Relaxed structures: BaHfPCl

In BaHfPCl, every Hf atom was replaced by Ti, Zr or Sn. Each began in the structure of BaHfPCl, and the atoms and the lattice relaxed within its symmetry.

BaSnPCl (R3m), relaxed in PBEsol (VASP):
{"group": "R3m", "cell": {"a": 4.25, "c": 23.68}, "sites": [["Ba", "3a", 0, 0, 0.4957], ["Cl", "3a", 0, 0, 0.2379], ["P", "3a", 0, 0, 0.7444], ["Sn", "3a", 0, 0, 0.022]]}

BaTiPCl (R3m), held on the lattice of BaHfPCl, relaxed in PBEsol (VASP):
{"group": "R3m", "cell": {"a": 3.949, "c": 21.372}, "sites": [["Ba", "3a", 0, 0, 0.5102], ["Cl", "3a", 0, 0, 0.7336], ["P", "3a", 0, 0, 0.2724], ["Ti", "3a", 0, 0, 0.9837]]}
